Relaxed structures: AlGaP2

In AlGaP2, every P atom was replaced by As or Sb. Each began in the structure of AlGaP2, and the atoms and the lattice relaxed within its symmetry.

AlGaAs2 (P3m1), held on the lattice of AlGaP2, relaxed in PBEsol (VASP):
{"group": "P3m1", "cell": {"a": 3.847, "c": 6.332}, "sites": [["Al", "1b", "1/3", "2/3", 0.4998], ["As", "1a", 0, 0, 0.3743], ["As", "1b", "1/3", "2/3", 0.8745], ["Ga", "1a", 0, 0, 0.0014]]}
